Hexagonal Ga6IrTeSe from first principles

This crystal was built from Sc6IrTe2 (P-62m) by replacing 50% of the Te by Se in an ordered pattern, then replacing Sc by Ga, then rearranging the Se and Te atoms into a pattern of space group P-62m.

The geometry is from r2SCAN (VASP, 450 eV cutoff) under symmetry constraints. Values from PBEsol (GPAW) and the machine-learned potential MACE-MPA-0 follow a separate relaxation.

Computing times, on virtual CPUs of a shared Intel Xeon server
Method | k-points | One run
r2SCAN (VASP) | 4×6×6 | not given
r2SCAN (GPAW) | 4×6×6 | 3.6 min on 8 CPUs
PBEsol (GPAW) | 4×6×6 | 2.1 min on 6 CPUs
MACE-MPA-0 | n/a | under 1 s on 1 CPU
One run is the wall time to compute the 18-atom cell from scratch, at fixed geometry with those k-points, plus any analysis of its bands, orbitals and charges, which differs between methods.

The density of states is a broadened average over interpolated bands, and can be 20% or more from the value at the Fermi level itself. The k-mesh alone can make changes of about 3% in the density of states, so its trend here is hardly resolved.

data_Ga6IrTeSe
_symmetry_space_group_name_H-M 'P-62m'
_symmetry_Int_Tables_number 189
_cell_length_a 6.996
_cell_length_b 6.996
_cell_length_c 8.547
_cell_angle_alpha 90
_cell_angle_beta 90
_cell_angle_gamma 120
loop_
_atom_site_label
_atom_site_fract_x
_atom_site_fract_y
_atom_site_fract_z
Ga1 0 0.6347 0.2419
Ga2 0 0.2333 0
Ga3 0 0.2204 0.5
Se1 0.3333 0.6667 0
Te1 0.3333 0.6667 0.5
Ir1 0 0 0.2462

Method | Formation energy (eV/atom) | Volume per atom (Å³) | Density of states within 0.4 eV of E_F (states/eV per atom)
r2SCAN | −0.133 | 20.13 | 0.29
PBEsol | −0.187 | 19.59 | 0.32
MACE-MPA-0 | −0.190 | 20.03 | n/a

It has no band gap in r2SCAN, and the states at the Fermi level are mainly Ga s, Ga p and Ir d. With 5×8×8 k-points in place of 4×6×6, r2SCAN gives a density of states within 0.4 eV of E_F of 0.32 states/eV per atom.

At 0 K, MACE-MPA-0 finds it unstable against strain.